Relaxed structures: SiSn

The crystal structure of SiSn was changed from P3m1 to zinc blende, rocksalt, wurtzite or CsCl type. The composition was held, and the atoms and the lattice relaxed within each structure's symmetry.

SiSn (P3m1), relaxed in WC (GPAW):
{"group": "P3m1", "cell": {"a": 4.24, "c": 10.354}, "sites": [["Si", "1a", 0, 0, 0.5074], ["Si", "1b", "1/3", "2/3", 0.0679], ["Si", "1b", "1/3", "2/3", 0.8415], ["Sn", "1a", 0, 0, 0.758], ["Sn", "1c", "2/3", "1/3", 0.1513], ["Sn", "1c", "2/3", "1/3", 0.4239]]}

SiSn (P3m1), relaxed in PW91 (SIESTA):
{"group": "P3m1", "cell": {"a": 4.312, "c": 10.544}, "sites": [["Si", "1a", 0, 0, 0.5078], ["Si", "1b", "1/3", "2/3", 0.067], ["Si", "1b", "1/3", "2/3", 0.8419], ["Sn", "1a", 0, 0, 0.7582], ["Sn", "1c", "2/3", "1/3", 0.1508], ["Sn", "1c", "2/3", "1/3", 0.4242]]}

SiSn (F-43m), relaxed in PW91 (SIESTA):
{"group": "F-43m", "cell": {"a": 6.098}, "sites": [["Si", "4d", 0.25, 0.25, 0.75], ["Sn", "4a", 0, 0, 0]]}

SiSn (Fm-3m), relaxed in WC (GPAW):
{"group": "Fm-3m", "cell": {"a": 5.587}, "sites": [["Si", "4b", 0, 0, 0.5], ["Sn", "4a", 0, 0, 0]]}

SiSn (Fm-3m), relaxed in PW91 (SIESTA):
{"group": "Fm-3m", "cell": {"a": 5.7}, "sites": [["Si", "4b", 0, 0, 0.5], ["Sn", "4a", 0, 0, 0]]}

SiSn (P63mc), relaxed in WC (GPAW):
{"group": "P6_3mc", "cell": {"a": 4.224, "c": 6.958}, "sites": [["Si", "2b", "1/3", "2/3", 0.3751], ["Sn", "2b", "1/3", "2/3", 0.0009]]}

SiSn (P63mc), relaxed in PW91 (SIESTA):
{"group": "P6_3mc", "cell": {"a": 4.299, "c": 7.076}, "sites": [["Si", "2b", "1/3", "2/3", 0.3752], ["Sn", "2b", "1/3", "2/3", 0.0008]]}

SiSn (Pm-3m), unstable to distortion according to a learned potential, relaxed in PBEsol (VASP):
{"group": "Pm-3m", "cell": {"a": 3.452}, "sites": [["Si", "1b", 0.5, 0.5, 0.5], ["Sn", "1a", 0, 0, 0]]}

SiSn (Pm-3m), unstable to distortion according to a learned potential, relaxed in WC (GPAW):
{"group": "Pm-3m", "cell": {"a": 3.461}, "sites": [["Si", "1b", 0.5, 0.5, 0.5], ["Sn", "1a", 0, 0, 0]]}

SiSn (Pm-3m), unstable to distortion according to a learned potential, relaxed in PW91 (SIESTA):
{"group": "Pm-3m", "cell": {"a": 3.549}, "sites": [["Si", "1b", 0.5, 0.5, 0.5], ["Sn", "1a", 0, 0, 0]]}
